Orthorhombic NaFeZr2O6 from first principles

This crystal was modelled from KScTi2O6 (Cm; itself made from BaTiO3 by substitution) by replacing Ti by Zr, then replacing Sc by Fe, then replacing K by Na.

Method
The geometry is from PBEsol (420 eV cutoff) under symmetry constraints. Values from the machine-learned potential PET-OMat-S follow a separate relaxation.

Computing times, on virtual CPUs of a shared Intel Xeon (Granite Rapids) server
Method | k-points | One run
PBEsol | 7×7×4 | 2.3 min on 2 CPUs
PET-OMat-S | n/a | under 1 s on 1 CPU
One run is the wall time to compute the 10-atom cell from scratch, at fixed geometry with those k-points, plus any analysis of its bands, orbitals and charges, which differs between methods.

A machine-learned potential finds that this structure, once disturbed, distorts and gains at least 127 meV per atom. Bulk NaFeZr2O6 was computed with parallel spins. At its relaxed geometry under PBEsol, the lower of two antiparallel starts ends about 20 meV per magnetic atom lower, so the moment, gap and stability given are not the ground state's.

Properties
Property | Method and value
Band gap (eV) | PBEsol gives 0.53
Formation energy (eV/atom) | PBEsol gives −2.383
Spin moment per atom (μB) | PBEsol gives 0.50
Volume per atom (Å³) | PBEsol gives 13.85, PET-OMat-S gives 14.39

In PBEsol the valence edge is mainly O p; the conduction edge is mainly Fe d.

Stability
At 0 K, PET-OMat-S finds it unstable, with imaginary vibration at the zone centre (down to 78i cm⁻¹).

Structure
The crystal is orthorhombic (Amm2). Its primitive cell in POSCAR format:
NaFeZr2O6
1.0
3.0489 -2.8058 0.0064
3.0489 2.8058 0.0064
-0.017 0 8.096
O Na Fe Zr
6 1 1 2
Direct
0.0252 0.5826 0.2875
0.5826 0.0252 0.2875
0.5408 0.5408 0.4971
0.0252 0.5826 0.7067
0.5826 0.0252 0.7067
0.533 0.533 0.9971
0.9226 0.9226 0.9971
0.8417 0.8417 0.4971
0.502 0.502 0.2475
0.502 0.502 0.7468